Relaxed structures: NbWS2Se2

One point defect at a time was put into NbWS2Se2: W-on-Nb antisite; Se-on-W antisite. The perfect cell has 24 atoms. Its lattice was held, and the atoms relaxed.

A neutral Se-on-W antisite in NbWS2Se2 (P-6m2), 24-atom cell, relaxed in PBE+D3(BJ) (GPAW):
{"group": "Amm2", "cell": {"a": 12.394, "b": 6.545, "c": 11.336}, "sites": [["Nb", "2b", 0.5, 0, 0.1657], ["Nb", "2b", 0.5, 0, 0.6669], ["Nb", "4e", 0.5, 0.2494, 0.9178], ["S", "4c", 0.1225, 0, 0.6632], ["S", "4c", 0.1237, 0, 0.1587], ["S", "8f", 0.1284, 0.2301, 0.9156], ["Se", "2a", 0, 0, 0.3883], ["Se", "4c", 0.3598, 0, 0.8335], ["Se", "4c", 0.3608, 0, 0.3334], ["Se", "8f", 0.3594, 0.2498, 0.5838], ["W", "2a", 0, 0, 0.8299], ["W", "4d", 0, 0.2392, 0.0795]]}
